Monoclinic NbSbO5 from first principles

The starting structure is that of Nb2O5 (C2/c), with half of the Nb replaced by Sb in one ordered arrangement.

How was it computed?
We optimised the atoms and lattice with plane-wave PBE in Quantum ESPRESSO, keeping the symmetry. We then ran the hybrid r2SCANh (VASP) and r2SCAN (VASP) on the result. For comparison we relaxed it with the machine-learned potential SevenNet-l3i5.

Computing times, on virtual CPUs of a shared server
Method | k-points | One run
PBE (Quantum ESPRESSO) | 6×6×5 | 3.5 min on 8 CPUs
r2SCAN (VASP) | 6×6×5 | not given
r2SCANh (VASP) | 3×3×3 | not given
SevenNet-l3i5 | n/a | 1.2 s on 1 CPU
One run is the wall time to compute the 14-atom cell from scratch, at fixed geometry with those k-points, plus any analysis of its bands, orbitals and charges, which differs between methods.

Where are the atoms?
Monoclinic, Cc (No. 9), with a = 13.099 Å, b = 4.890 Å, c = 5.515 Å, β = 103.0°
O 4a (0.2034, 0.075, 0.626), 4a (0.2978, 0.423, 0.376), 4a (0.0001, 0.106, 0.253), 4a (0.1130, 0.557, 0.476), 4a (0.3988, 0.078, 0.043)
Nb 4a (0.1330, 0.242, 0.262)
Sb 4a (0.3540, 0.241, 0.715)

Nb has 6 O at 1.83 to 2.29 Å; Sb has 6 O at 1.95 to 2.09 Å.

What does the calculation predict?
Band gap (eV): PBE gives 2.10, r2SCANh gives 3.38, r2SCAN gives 2.55
Formation energy (eV/atom): PBE gives −1.930, SevenNet-l3i5 gives −1.905
Volume per atom (Å³): PBE gives 12.29, SevenNet-l3i5 gives 12.35
Bulk modulus (GPa): SevenNet-l3i5 gives 114
Harmonic-mean electron mass (m_e): PBE gives 0.785

In PBE the gap is direct; the valence edge is mainly O p; the conduction edge is mainly O p and Sb s.

What is known of its stability?
At 0 K, SevenNet-l3i5 finds no imaginary vibration in a supercell of 28 atoms.